Relaxed structures: HfC

In HfC, every C atom was replaced by Si or Ge. Each began in the structure of HfC, and the atoms and the lattice relaxed within its symmetry.

HfC (Fm-3m), relaxed in PBEsol+SOC (VASP):
{"group": "Fm-3m", "cell": {"a": 4.604}, "sites": [["C", "4b", 0, 0, 0.5], ["Hf", "4a", 0, 0, 0]]}

HfC (Fm-3m), relaxed in rMS-RPBEl (VASP):
{"group": "Fm-3m", "cell": {"a": 4.636}, "sites": [["C", "4b", 0, 0, 0.5], ["Hf", "4a", 0, 0, 0]]}

HfSi (Fm-3m), relaxed in rMS-RPBEl (VASP):
{"group": "Fm-3m", "cell": {"a": 5.341}, "sites": [["Hf", "4a", 0, 0, 0], ["Si", "4b", 0, 0, 0.5]]}

HfSi (Fm-3m), relaxed in r2SCAN+SOC (our DFT code):
{"group": "Fm-3m", "cell": {"a": 5.339}, "sites": [["Hf", "4a", 0, 0, 0], ["Si", "4b", 0, 0, 0.5]]}

HfGe (Fm-3m), relaxed in PBEsol+SOC (VASP):
{"group": "Fm-3m", "cell": {"a": 5.372}, "sites": [["Ge", "4b", 0, 0, 0.5], ["Hf", "4a", 0, 0, 0]]}

HfGe (Fm-3m), relaxed in rMS-RPBEl (VASP):
{"group": "Fm-3m", "cell": {"a": 5.396}, "sites": [["Ge", "4b", 0, 0, 0.5], ["Hf", "4a", 0, 0, 0]]}
